Crystal record: FeNi4Cu2 (C2/m)

FeNi4Cu2 was modelled from Co5Cu2 (C2/m; itself made from Co by substitution) by replacing 80% of the Co by Ni in an ordered pattern, then replacing Co by Fe.

The geometry is from r2SCAN (our DFT code, 500 eV cutoff) under symmetry constraints. Values from the hybrid HSE12s (our DFT code) and PBEsol (our DFT code) follow a separate relaxation.

Computing times, on virtual CPUs of a shared AMD EPYC server
Method | k-points | One run
r2SCAN (our DFT code) | 14×14×6 | 3 min on 4 CPUs
PBEsol (our DFT code) | 14×14×6 | 2.1 min on 2 CPUs
OFR2 (VASP) | 14×14×6 | not given
r2SCAN (our DFT code, second run) | 14×14×6 | 2.3 min on 2 CPUs
HSE12s (our DFT code) | 11×11×5 | 9.4 min on 16 CPUs
PBEsol+DMFT (w2dynamics) | 14×14×6 | not given
One run is the wall time to compute the 7-atom cell from scratch, at fixed geometry with those k-points, plus any analysis of its bands, orbitals and charges, which differs between methods. DMFT's k-points and times are for primitive cells, which can have fewer atoms, and one run covers its bands and all the iterations of its loop.

r2SCAN tends to overstate a metal's moments. HSE12s tends to make a metal's bands too wide and its moments too large, so a GGA is often nearer to measurement. HSE12s is a refit of the screened hybrid HSE06, with more exact exchange of half the range. Bulk FeNi4Cu2 was computed with parallel spins. At its relaxed geometry under PBEsol, the lower of two antiparallel starts ends within 15 meV per magnetic atom, so the true order is left open.

The crystal is monoclinic (C2/m). Its primitive cell in JSON:
{"lattice_angstrom": [[0.0, -2.4958, 0.0], [-5.3814, 1.2479, -0.0211], [2.2438, 0.0, -5.6978]], "species": ["Fe", "Ni", "Ni", "Ni", "Ni", "Cu", "Cu"], "fractional": [[0.0, 0.0, 0.0], [0.7153, 0.4306, 0.1376], [0.4291, 0.8582, 0.2856], [0.5709, 0.1418, 0.7144], [0.2847, 0.5694, 0.8624], [0.1434, 0.2867, 0.4296], [0.8566, 0.7133, 0.5704]]}

At 0 K, PBEsol finds no imaginary vibration at the zone centre.

Property | Method and value
Formation energy (eV/atom) | r2SCAN gives 0.009, PBEsol gives 0.008
Spin moment per atom (μB) | r2SCAN gives 0.76, HSE12s gives 1.01, PBEsol gives 0.65
Volume per atom (Å³) | r2SCAN gives 10.95, PBEsol gives 10.74
Bulk modulus (GPa) | r2SCAN gives 194, PBEsol gives 206

It has no band gap in r2SCAN, and the states at the Fermi level are mainly Ni d. It has none in HSE12s either. Dynamical mean-field theory (PBEsol+DMFT in w2dynamics; U = 6.6 eV and J = 0.82 eV on Fe d; U = 8.5 eV and J = 0.93 eV on Ni d) describes the paramagnet at 600 K. Such results depend on U and J. The paramagnet is a bad metal, in which d electrons of Fe scatter too strongly to form quasiparticles, so it has no mass enhancement. It has unscreened d moments of up to 2.4 μB.